Relaxed structures: Ag3GeS4

In Ag3GeS4, every Ag atom was replaced by Cu or Au. Each began in the structure of Ag3GeS4, and the atoms and the lattice relaxed within its symmetry.

Cu3GeS4 (Pmn21), relaxed in PBEsol (VASP):
{"group": "Pmn2_1", "cell": {"a": 7.279, "b": 6.334, "c": 6.108}, "sites": [["Cu", "2a", 0, 0.8398, 0.0008], ["Cu", "4b", 0.25, 0.331, 0.0017], ["Ge", "2a", 0, 0.1673, 0.4967], ["S", "2a", 0, 0.1702, 0.8675], ["S", "2a", 0, 0.8331, 0.3677], ["S", "4b", 0.2484, 0.6642, 0.8695]]}

Au3GeS4 (Pmn21), unstable to distortion according to a learned potential, relaxed in PBEsol (VASP):
{"group": "Pmn2_1", "cell": {"a": 7.63, "b": 6.447, "c": 6.772}, "sites": [["Au", "2a", 0, 0.9293, 0.0235], ["Au", "4b", 0.2448, 0.3184, 0.0319], ["Ge", "2a", 0, 0.1678, 0.473], ["S", "2a", 0, 0.2119, 0.8013], ["S", "2a", 0, 0.8379, 0.3594], ["S", "4b", 0.2486, 0.6769, 0.8771]]}

Cu3GeS4 (Pmn21), held on the lattice of Ag3GeS4, relaxed in r2SCAN (VASP):
{"group": "Pmn2_1", "cell": {"a": 7.781, "b": 6.883, "c": 6.653}, "sites": [["Cu", "2a", 0, 0.8426, 0.0103], ["Cu", "4b", 0.244, 0.6673, 0.4457], ["Ge", "2a", 0, 0.1747, 0.5148], ["S", "2a", 0, 0.1697, 0.8692], ["S", "2a", 0, 0.8549, 0.3802], ["S", "4b", 0.2439, 0.3291, 0.4046]]}

Cu3GeS4 (Pmn21), held on the lattice of Ag3GeS4, relaxed in PBEsol (VASP):
{"group": "Pmn2_1", "cell": {"a": 7.696, "b": 6.798, "c": 6.575}, "sites": [["Cu", "2a", 0, 0.8411, 0.9989], ["Cu", "4b", 0.2496, 0.6701, 0.4912], ["Ge", "2a", 0, 0.1696, 0.5001], ["S", "2a", 0, 0.1699, 0.8662], ["S", "2a", 0, 0.8425, 0.3737], ["S", "4b", 0.2472, 0.3331, 0.3769]]}
